Relaxed structures: ScCuO2

Biaxial strain was applied to ScCuO2 in the (10-10) plane. Positive strain is tensile. The atoms and the rest of the lattice relaxed, so that the only stress is the imposed one.

ScCuO2 (R-3m), +1% biaxial strain in the (10-10) plane, relaxed in PBEsol (VASP):
{"group": "C2/m", "cell": {"a": 5.509, "b": 3.239, "c": 6.0, "beta": 107.64}, "sites": [["Cu", "2a", 0, 0, 0], ["O", "4i", 0.1062, 0, 0.3202], ["Sc", "2d", 0, 0.5, 0.5]]}

ScCuO2 (R-3m), +2% biaxial strain in the (10-10) plane, relaxed in PBEsol (VASP):
{"group": "C2/m", "cell": {"a": 5.465, "b": 3.271, "c": 6.05, "beta": 107.36}, "sites": [["Cu", "2a", 0, 0, 0], ["O", "4i", 0.1049, 0, 0.3195], ["Sc", "2d", 0, 0.5, 0.5]]}

ScCuO2 (R-3m), +3% biaxial strain in the (10-10) plane, relaxed in PBEsol (VASP):
{"group": "C2/m", "cell": {"a": 5.423, "b": 3.303, "c": 6.097, "beta": 106.97}, "sites": [["Cu", "2a", 0, 0, 0], ["O", "4i", 0.1041, 0, 0.319], ["Sc", "2d", 0, 0.5, 0.5]]}

ScCuO2 (R-3m), +3% biaxial strain in the (10-10) plane, other dimensions held, relaxed in PBEsol (VASP):
{"group": "C2/m", "cell": {"a": 5.555, "b": 3.303, "c": 6.118, "beta": 107.62}, "sites": [["Cu", "2a", 0, 0, 0], ["O", "4i", 0.1055, 0, 0.3202], ["Sc", "2d", 0, 0.5, 0.5]]}
